Relaxed structures: YMnCo

Superlattices of YMnCo and YNiCo were built with (010) interfaces. Each has n planes of Mn and then n of Ni, and n was varied. Indices refer to the conventional cell of the ordered crystal (Imma). On the tetragonal axes of the simpler crystal in which Mn and Co aren't told apart, (010) is of the type {100}. Each stands free: its atoms and lattice relaxed, so the two kinds of layer share one in-plane lattice. The two pure crystals are given unstrained, in the same structure.

YNiCo (Imma), spin-polarized, relaxed in PBEsol:
{"group": "Imma", "cell": {"a": 4.883, "b": 5.01, "c": 7.177}, "sites": [["Co", "4c", 0.25, 0.25, 0.25], ["Ni", "4b", 0, 0, 0.5], ["Y", "4e", 0, 0.25, 0.8775]]}
